Relaxed structures: CdHg2SeTe2

Films of CdHg2SeTe2 with (100) faces were cut to different thicknesses. Each has the bulk's composition, and bare surfaces. Indices refer to the conventional cell of the ordered crystal (Cmc21). The in-plane lattice was held at the bulk's, and all atoms relaxed.

The (100) surface of CdHg2SeTe2 (Cmc21), 6.7 Å film, relaxed in r2SCAN:
12
Lattice="7.4517 0 0 0 7.8566 0 0 0 17.3951" pbc="T T F"
Te 4.663 2.396 6.28
Te 0.937 5.461 6.28
Hg 7.246 3.06 6.982
Hg 3.52 4.796 6.982
Cd 3.728 1.212 8.698
Se 0.99 1.327 8.698
Se 4.716 6.529 8.698
Cd 0.002 6.644 8.698
Hg 7.246 3.06 10.413
Hg 3.52 4.796 10.413
Te 4.663 2.396 11.115
Te 0.937 5.461 11.115

The (100) surface of CdHg2SeTe2 (Cmc21), 6.7 Å film, relaxed in PBEsol:
12
Lattice="7.3852 -0.0001 0 -0.0001 7.7894 0 0 0 17.3951" pbc="T T F"
Te 4.615 2.393 6.297
Te 0.922 5.397 6.297
Hg 7.19 3.006 7.013
Hg 3.497 4.783 7.013
Cd 3.693 1.242 8.698
Se 0.979 1.284 8.698
Cd 0 6.547 8.698
Se 4.672 6.505 8.698
Hg 7.19 3.006 10.382
Hg 3.497 4.783 10.382
Te 4.615 2.393 11.098
Te 0.922 5.397 11.098

The (100) surface of CdHg2SeTe2 (Cmc21), 13.5 Å film, relaxed in r2SCAN:
24
Lattice="7.4517 0 0 0 7.8566 0 0 0 24.1407" pbc="T T F"
Te 4.611 2.478 6.231
Te 0.885 5.378 6.231
Hg 7.188 3.02 7.068
Hg 3.462 4.837 7.068
Cd 3.615 1.201 8.54
Cd 7.341 6.656 8.54
Se 0.928 1.271 8.694
Se 4.654 6.585 8.694
Te 4.67 2.591 10.823
Te 0.944 5.265 10.823
Hg 0.073 2.552 10.95
Hg 3.799 5.304 10.95
Hg 3.799 1.376 13.191
Hg 0.073 6.481 13.191
Te 0.944 1.337 13.318
Te 4.67 6.52 13.318
Se 4.654 2.657 15.447
Se 0.928 5.199 15.447
Cd 7.341 2.728 15.601
Cd 3.615 5.129 15.601
Hg 3.462 0.909 17.072
Hg 7.188 6.948 17.072
Te 0.885 1.45 17.909
Te 4.611 6.407 17.909

The (100) surface of CdHg2SeTe2 (Cmc21), 13.5 Å film, relaxed in PBEsol:
24
Lattice="7.3852 -0.0001 0 -0.0001 7.7894 0 0 0 24.1407" pbc="T T F"
Te 4.57 2.466 6.289
Te 0.878 5.323 6.289
Hg 7.134 2.975 7.123
Hg 3.441 4.814 7.123
Cd 3.586 1.213 8.581
Cd 7.279 6.576 8.581
Se 0.921 1.244 8.73
Se 4.613 6.546 8.73
Hg 0.064 2.54 10.936
Te 4.622 2.567 10.851
Te 0.929 5.223 10.851
Hg 3.756 5.25 10.936
Hg 3.756 1.355 13.205
Hg 0.063 6.434 13.205
Te 0.929 1.328 13.29
Te 4.622 6.462 13.29
Se 4.613 2.651 15.411
Se 0.921 5.139 15.411
Cd 7.279 2.682 15.559
Cd 3.586 5.108 15.559
Hg 3.441 0.919 17.017
Hg 7.133 6.87 17.017
Te 0.878 1.428 17.852
Te 4.57 6.361 17.852

The (100) surface of CdHg2SeTe2 (Cmc21), 20.2 Å film, relaxed in r2SCAN:
36
Lattice="7.4517 0 0 0 7.8566 0 0 0 30.8864" pbc="T T F"
Te 4.592 2.468 6.204
Te 0.866 5.388 6.203
Hg 7.168 3.027 7.024
Hg 3.442 4.829 7.024
Cd 3.602 1.205 8.526
Cd 7.328 6.651 8.524
Se 0.912 1.271 8.642
Se 4.638 6.586 8.642
Te 4.648 2.583 10.816
Te 0.921 5.275 10.816
Hg 0.053 2.567 10.876
Hg 3.778 5.291 10.876
Te 0.923 1.331 13.243
Hg 3.771 1.373 13.208
Hg 0.046 6.484 13.209
Te 4.649 6.525 13.244
Se 4.629 2.646 15.443
Cd 7.288 2.778 15.443
Cd 3.562 5.078 15.443
Se 0.904 5.209 15.443
Te 0.923 1.331 17.643
Te 4.649 6.525 17.643
Hg 3.771 1.373 17.679
Hg 0.046 6.484 17.678
Hg 0.053 2.567 20.011
Hg 3.778 5.291 20.01
Te 4.648 2.583 20.071
Te 0.921 5.275 20.071
Se 0.912 1.271 22.244
Se 4.638 6.586 22.244
Cd 3.602 1.205 22.361
Cd 7.328 6.651 22.362
Hg 7.168 3.027 23.863
Hg 3.442 4.829 23.863
Te 4.592 2.468 24.682
Te 0.866 5.388 24.683

The (100) surface of CdHg2SeTe2 (Cmc21), 20.2 Å film, relaxed in PBEsol:
36
Lattice="7.3852 -0.0001 0 -0.0001 7.7894 0 0 0 30.8864" pbc="T T F"
Te 4.553 2.459 6.297
Te 0.86 5.33 6.296
Hg 7.116 2.981 7.117
Hg 3.424 4.809 7.117
Cd 3.574 1.219 8.601
Cd 7.266 6.57 8.6
Se 0.906 1.242 8.717
Se 4.599 6.547 8.717
Hg 0.047 2.545 10.908
Te 4.604 2.564 10.872
Te 0.911 5.226 10.873
Hg 3.739 5.245 10.908
Hg 3.73 1.357 13.242
Hg 0.038 6.432 13.243
Te 0.909 1.319 13.261
Te 4.602 6.471 13.261
Se 4.586 2.627 15.443
Cd 7.226 2.746 15.443
Cd 3.533 5.043 15.443
Se 0.893 5.162 15.443
Te 0.909 1.319 17.626
Hg 3.73 1.357 17.644
Hg 0.038 6.432 17.643
Te 4.602 6.471 17.626
Hg 0.047 2.545 19.978
Te 4.604 2.564 20.014
Te 0.911 5.226 20.014
Hg 3.739 5.245 19.978
Se 0.906 1.242 22.17
Se 4.599 6.547 22.17
Cd 3.574 1.219 22.285
Cd 7.266 6.57 22.287
Hg 7.116 2.981 23.769
Hg 3.424 4.809 23.769
Te 4.553 2.459 24.589
Te 0.86 5.33 24.59
